ScMn2Co5B2 (P4/mbm)

The starting structure is that of Sc3Rh5B2 (P4/mbm), with the Sc on one of its sites replaced by Mn, and Rh replaced by Co.

Method
VASP relaxed the atoms and the lattice in PBE, with PBE PAW potentials (B, Sc_sv, Mn_pv, Co), a 520 eV cutoff, Gaussian smearing of 0.1 eV and 3×3×9 k-points along the computed cell's own vectors. The spins are collinear and spin–orbit coupling is left out, so no moment has an orbital part. An atom's moment is the part within a sphere round it, so the atoms' moments needn't add up to the cell's. In a test, such moments on V to Ni lay typically 0.2 to 0.4 μB from measured ordered moments. In a test, a search of spin orders like the one below ended with antiparallel spins for three in four known antiferromagnets, and with parallel ones for seven in eight ferromagnets.

Computing times, on virtual CPUs of a shared Intel Xeon server
Method | k-points | Work | Runs | Total CPU time
PBE (VASP) | 3×3×9 | 1 cell of 20 atoms, relaxed | 5 | 1.9 h
A total includes any relaxation, mostly from another method's geometry, and further runs for band edges, spin states, other properties or references, whose cells and meshes can differ.

The PBE formation energy is against the pure elements, each relaxed by the same method, and has no fitted corrections. In a test on known compounds, such values lay typically 0.05 eV per atom from measured enthalpies, and over 0.18 in one case of ten. It doesn't show whether the crystal is stable against other compounds.

Structure
The crystal is tetragonal, P4/mbm (No. 127), with a = 8.598 Å, c = 2.936 Å. These and the sites are of the conventional cell, and the computed one has 20 atoms.

Element | Site | Position | Spin moment in PBE (μB)
B | 4g | 0.3776, 0.1224, 0 | −0.09
Sc | 2a | 0, 0, 0 | −0.26
Mn | 4g | 0.1758, 0.3242, 0 | 3.18
Co | 8j | 0.2256, 0.0702, 1/2 | 0.56
Co | 2c | 0, 1/2, 1/2 | 0.50

Results
Property | Method and value
Net spin moment of the 20-atom cell | PBE gives 17.14 μB
Formation energy | PBE gives −0.188 eV/atom
Volume | PBE gives 10.85 Å³ per atom

In PBE the state given has parallel spins, and no gap or one of under 0.1 eV. Its spins started with sizes of 4 μB on Mn and 2.5 μB on Co. The crystal was first relaxed from a start with parallel spins, and two other patterns of signs were then tried at that geometry. The first state is the one given. The nearest other had antiparallel spins that cancel, and lay 40 meV per atom of Co or Mn above it. An order that wasn't tried may lie lower. The relaxation kept the symmetry of the atoms and their starting spins. Any distortions of under 0.02 Å were then averaged out.